Relaxed structures: Hf2MoMn3

In Hf2MoMn3, every Mo atom was replaced by Nb, Ta or Re. Each began in the structure of Hf2MoMn3, and the atoms and the lattice relaxed within its symmetry.

Hf2MoMn3 (R-3m), spin-polarized, relaxed in r2SCAN (our DFT code) (doubtful):
{"group": "R-3m", "cell": {"a": 5.189, "c": 12.011}, "sites": [["Hf", "6c", 0, 0, 0.3747], ["Mn", "9d", 0, 0.5, 0.5], ["Mo", "3a", 0, 0, 0]]}

Hf2MoMn3 (R-3m), spin-polarized, relaxed in PBEsol (our DFT code):
{"group": "R-3m", "cell": {"a": 5.06, "c": 11.916}, "sites": [["Hf", "6c", 0, 0, 0.3748], ["Mn", "9d", 0, 0.5, 0.5], ["Mo", "3a", 0, 0, 0]]}

Hf2MoMn3 (R-3m), spin-polarized, relaxed in optPBE-vdW (VASP):
{"group": "R-3m", "cell": {"a": 5.137, "c": 12.043}, "sites": [["Hf", "6c", 0, 0, 0.3744], ["Mn", "9d", 0, 0.5, 0.5], ["Mo", "3a", 0, 0, 0]]}

Hf2MoMn3 (R-3m), spin-polarized, relaxed in optB86b-vdW (VASP):
{"group": "R-3m", "cell": {"a": 5.087, "c": 11.945}, "sites": [["Hf", "6c", 0, 0, 0.3746], ["Mn", "9d", 0, 0.5, 0.5], ["Mo", "3a", 0, 0, 0]]}

Hf2NbMn3 (R-3m), spin-polarized, relaxed in PBEsol (our DFT code):
{"group": "R-3m", "cell": {"a": 5.081, "c": 12.098}, "sites": [["Hf", "6c", 0, 0, 0.3761], ["Mn", "9d", 0, 0.5, 0.5], ["Nb", "3a", 0, 0, 0]]}

Hf2NbMn3 (R-3m), spin-polarized, relaxed in optPBE-vdW (VASP):
{"group": "R-3m", "cell": {"a": 5.173, "c": 12.193}, "sites": [["Hf", "6c", 0, 0, 0.3752], ["Mn", "9d", 0, 0.5, 0.5], ["Nb", "3a", 0, 0, 0]]}

Hf2NbMn3 (R-3m), spin-polarized, relaxed in optB86b-vdW (VASP):
{"group": "R-3m", "cell": {"a": 5.11, "c": 12.178}, "sites": [["Hf", "6c", 0, 0, 0.3761], ["Mn", "9d", 0, 0.5, 0.5], ["Nb", "3a", 0, 0, 0]]}

Hf2NbMn3 (R-3m), spin-polarized, relaxed in HSE03 (our DFT code) (doubtful):
{"group": "R-3m", "cell": {"a": 5.467, "c": 12.648}, "sites": [["Hf", "6c", 0, 0, 0.3762], ["Mn", "9d", 0, 0.5, 0.5], ["Nb", "3a", 0, 0, 0]]}

Hf2TaMn3 (R-3m), spin-polarized, relaxed in PBEsol (our DFT code):
{"group": "R-3m", "cell": {"a": 5.069, "c": 12.181}, "sites": [["Hf", "6c", 0, 0, 0.3765], ["Mn", "9d", 0, 0.5, 0.5], ["Ta", "3a", 0, 0, 0]]}

Hf2TaMn3 (R-3m), spin-polarized, relaxed in optPBE-vdW (VASP):
{"group": "R-3m", "cell": {"a": 5.149, "c": 12.309}, "sites": [["Hf", "6c", 0, 0, 0.376], ["Mn", "9d", 0, 0.5, 0.5], ["Ta", "3a", 0, 0, 0]]}

Hf2TaMn3 (R-3m), spin-polarized, relaxed in optB86b-vdW (VASP):
{"group": "R-3m", "cell": {"a": 5.097, "c": 12.22}, "sites": [["Hf", "6c", 0, 0, 0.3764], ["Mn", "9d", 0, 0.5, 0.5], ["Ta", "3a", 0, 0, 0]]}

Hf2TaMn3 (R-3m), spin-polarized, relaxed in HSE03 (our DFT code) (doubtful):
{"group": "R-3m", "cell": {"a": 5.361, "c": 13.331}, "sites": [["Hf", "6c", 0, 0, 0.3761], ["Mn", "9d", 0, 0.5, 0.5], ["Ta", "3a", 0, 0, 0]]}

Hf2ReMn3 (R-3m), spin-polarized, relaxed in PBEsol (our DFT code):
{"group": "R-3m", "cell": {"a": 5.017, "c": 12.003}, "sites": [["Hf", "6c", 0, 0, 0.3749], ["Mn", "9d", 0, 0.5, 0.5], ["Re", "3a", 0, 0, 0]]}

Hf2ReMn3 (R-3m), spin-polarized, relaxed in optPBE-vdW (VASP):
{"group": "R-3m", "cell": {"a": 5.083, "c": 12.16}, "sites": [["Hf", "6c", 0, 0, 0.3747], ["Mn", "9d", 0, 0.5, 0.5], ["Re", "3a", 0, 0, 0]]}

Hf2ReMn3 (R-3m), spin-polarized, relaxed in optB86b-vdW (VASP):
{"group": "R-3m", "cell": {"a": 5.041, "c": 12.045}, "sites": [["Hf", "6c", 0, 0, 0.3748], ["Mn", "9d", 0, 0.5, 0.5], ["Re", "3a", 0, 0, 0]]}
